Relaxed structures: OsFeSb3As

A uniaxial stress strained OsFeSb3As along [010]. Positive strain is tensile. Indices refer to the conventional cell of the ordered crystal (Pm). The atoms and the rest of the lattice relaxed, so that the only stress is the imposed one.

OsFeSb3As (Pm), -3% uniaxial strain along [010], relaxed in PBEsol (VASP):
{"group": "Pm", "cell": {"a": 5.794, "b": 3.025, "c": 6.441, "beta": 91.12}, "sites": [["As", "1a", 0.1797, 0, 0.3498], ["Fe", "1a", 0.006, 0, 0.0124], ["Os", "1b", 0.4821, 0.5, 0.4929], ["Sb", "1a", 0.8316, 0, 0.6429], ["Sb", "1b", 0.3074, 0.5, 0.8622], ["Sb", "1b", 0.6931, 0.5, 0.1398]]}

OsFeSb3As (Pm), -1.5% uniaxial strain along [010], relaxed in PBEsol (VASP):
{"group": "Pm", "cell": {"a": 5.767, "b": 3.072, "c": 6.436, "beta": 91.13}, "sites": [["As", "1a", 0.1803, 0, 0.3501], ["Fe", "1a", 0.0061, 0, 0.0122], ["Os", "1b", 0.4822, 0.5, 0.4929], ["Sb", "1a", 0.8308, 0, 0.6428], ["Sb", "1b", 0.3065, 0.5, 0.8624], ["Sb", "1b", 0.6941, 0.5, 0.1396]]}

OsFeSb3As (Pm), +1.5% uniaxial strain along [010], relaxed in PBEsol (VASP):
{"group": "Pm", "cell": {"a": 5.713, "b": 3.166, "c": 6.426, "beta": 91.14}, "sites": [["As", "1a", 0.1817, 0, 0.3505], ["Fe", "1a", 0.0061, 0, 0.012], ["Os", "1b", 0.4823, 0.5, 0.4928], ["Sb", "1a", 0.829, 0, 0.6426], ["Sb", "1b", 0.3045, 0.5, 0.8629], ["Sb", "1b", 0.6965, 0.5, 0.1392]]}

OsFeSb3As (Pm), +3% uniaxial strain along [010], relaxed in PBEsol (VASP):
{"group": "Pm", "cell": {"a": 5.685, "b": 3.213, "c": 6.422, "beta": 91.13}, "sites": [["As", "1a", 0.1824, 0, 0.3507], ["Fe", "1a", 0.0062, 0, 0.0119], ["Os", "1b", 0.4822, 0.5, 0.4927], ["Sb", "1a", 0.8281, 0, 0.6425], ["Sb", "1b", 0.3033, 0.5, 0.8632], ["Sb", "1b", 0.6979, 0.5, 0.139]]}

OsFeSb3As (Pm), +3% uniaxial strain along [010], other dimensions held, relaxed in PBEsol (VASP):
{"group": "Pm", "cell": {"a": 5.74, "b": 3.213, "c": 6.432, "beta": 91.14}, "sites": [["As", "1a", 0.1835, 0, 0.3511], ["Fe", "1a", 0.0061, 0, 0.0121], ["Os", "1b", 0.4822, 0.5, 0.4927], ["Sb", "1a", 0.8275, 0, 0.6422], ["Sb", "1b", 0.303, 0.5, 0.8632], ["Sb", "1b", 0.6977, 0.5, 0.1387]]}
